Computed properties of Ta2W3 (C2/m)

Ta2W3 was modelled from Nb2W3 (C2/m; itself made from W by substitution) by replacing Nb by Ta.

VASP relaxed the cell in PBEsol, with PBE PAW potentials (Ta_pv, W_sv), a 450 eV cutoff, Gaussian smearing of 0.1 eV. A copy was also relaxed with the machine-learned potential MACE-MPA-0.

Computing times, on virtual CPUs of a shared server
Method | k-points | One run
PBEsol (VASP) | 8×8×13 | 3.2 min on 4 CPUs
r2SCAN (VASP) | 8×8×13 | 6.2 min on 8 CPUs
MACE-MPA-0 | n/a | under 1 s on 1 CPU
One run is the wall time to compute the 5-atom cell from scratch, at fixed geometry with those k-points, plus any analysis of its bands, orbitals and charges, which differs between methods.

The density of states is a broadened average over interpolated bands, and can be 20% or more from the value at the Fermi level itself.

Property | PBEsol | MACE-MPA-0
Formation energy (eV/atom) | −0.073 | −0.075
Volume per atom (Å³) | 16.35 | 16.88
Bulk modulus (GPa) | n/a | 306
Density of states at E_F (states/eV per atom) | 0.52 | n/a
Highest phonon at Γ (cm⁻¹) | n/a | 178

It has no band gap in PBEsol, and the states at the Fermi level are mainly W d and Ta d.

At 0 K, local-orbital PBE in the program CP2K finds no imaginary vibration at the zone centre.

data_Ta2W3
_symmetry_space_group_name_H-M 'C2/m'
_symmetry_Int_Tables_number 12
_cell_length_a 13.148
_cell_length_b 4.517
_cell_length_c 2.779
_cell_angle_alpha 90
_cell_angle_beta 97.82
_cell_angle_gamma 90
loop_
_atom_site_label
_atom_site_fract_x
_atom_site_fract_y
_atom_site_fract_z
Ta1 0.1982 0 0.7929
W1 0 0 0
W2 0.5976 0 0.3976